Relaxed structures: TiSe2

The crystal structure of TiSe2 at 2 GPa was changed from P42/nmc to Fm-3m, Pca21 or octahedral (1T). The composition was held, and the atoms and the lattice relaxed at 2 GPa within each structure's symmetry.

TiSe2 (Fm-3m), at 2 GPa, spin-polarized, relaxed in PBE (VASP):
{"group": "Fm-3m", "cell": {"a": 6.295}, "sites": [["Se", "8c", 0.25, 0.25, 0.25], ["Ti", "4a", 0, 0, 0]]}

TiSe2 (Pca21), at 2 GPa, relaxed in PBE (VASP):
{"group": "Pca2_1", "cell": {"a": 6.377, "b": 6.178, "c": 6.131}, "sites": [["Se", "4a", 0.1151, 0.0838, 0.8617], ["Se", "4a", 0.2467, 0.5699, 0.9994], ["Ti", "4a", 0.069, 0.2775, 0.2519]]}

TiSe2 (P-3m1), at 2 GPa, relaxed in PBE (VASP):
{"group": "P-3m1", "cell": {"a": 3.507, "c": 6.001}, "sites": [["Se", "2d", "1/3", "2/3", 0.2585], ["Ti", "1a", 0, 0, 0]]}
